V3IrRh2 (C2/m)

This crystal was derived from VIr (P4/mmm) by replacing 66.7% of the Ir by Co in an ordered pattern, then replacing Co by Rh.

Method
We optimised the atoms and lattice with plane-wave r2SCAN in our DFT code, keeping the symmetry. For comparison we relaxed it with the hybrid HSE06 (our DFT code), PBEsol (our DFT code) and the machine-learned potential PET-OMat-S.

Computing times, on virtual CPUs of a shared AMD EPYC server
Method | k-points | One run
r2SCAN (our DFT code) | 11×11×8 | 2 min on 1 CPU
PBEsol (our DFT code) | 11×11×8 | 81 s on 1 CPU
OFR2 (VASP) | 11×11×8 | not given
r2SCAN (our DFT code, second run) | 11×11×8 | 57 s on 1 CPU
HSE06 (our DFT code) | 9×9×7 | 62 s on 6 CPUs
PET-OMat-S | n/a | under 1 s on 1 CPU
One run is the wall time to compute the 6-atom cell from scratch, at fixed geometry with those k-points, plus any analysis of its bands, orbitals and charges, which differs between methods.

HSE06 tends to make a metal's bands too wide and its moments too large, so a GGA is often nearer to measurement. The density of states is a broadened average over interpolated bands, and can be 20% or more from the value at the Fermi level itself.

Structure
data_V3IrRh2
_symmetry_space_group_name_H-M 'C2/m'
_symmetry_Int_Tables_number 12
_cell_length_a 8.206
_cell_length_b 3.861
_cell_length_c 5.288
_cell_angle_alpha 90
_cell_angle_beta 105.03
_cell_angle_gamma 90
loop_
_atom_site_label
_atom_site_fract_x
_atom_site_fract_y
_atom_site_fract_z
V1 0 0 0
V2 0.3311 0 0.6626
Rh1 0.3353 0 0.1615
Ir1 0 0 0.5

Stability
At 0 K, r2SCAN finds no imaginary vibration at the zone centre, though HSE06 finds it unstable, with imaginary vibration at the zone centre (down to 125i cm⁻¹).

Properties
Formation energy (eV/atom): r2SCAN gives −0.459, HSE06 gives −0.517, PBEsol gives −0.422, PET-OMat-S gives −0.415
Volume per atom (Å³): r2SCAN gives 13.48, HSE06 gives 13.30, PBEsol gives 13.28, PET-OMat-S gives 13.77
Bulk modulus (GPa): PBEsol gives 272, PET-OMat-S gives 226
Density of states at E_F (states/eV per atom): r2SCAN gives 1.03, HSE06 gives 0.75, PBEsol gives 1.08
Shear modulus (GPa): PBEsol gives 116, PET-OMat-S gives 99
Debye temperature from elasticity (K): PBEsol gives 448, PET-OMat-S gives 416

It has no band gap in r2SCAN, and the states at the Fermi level are mainly V d. It has none in HSE06 either.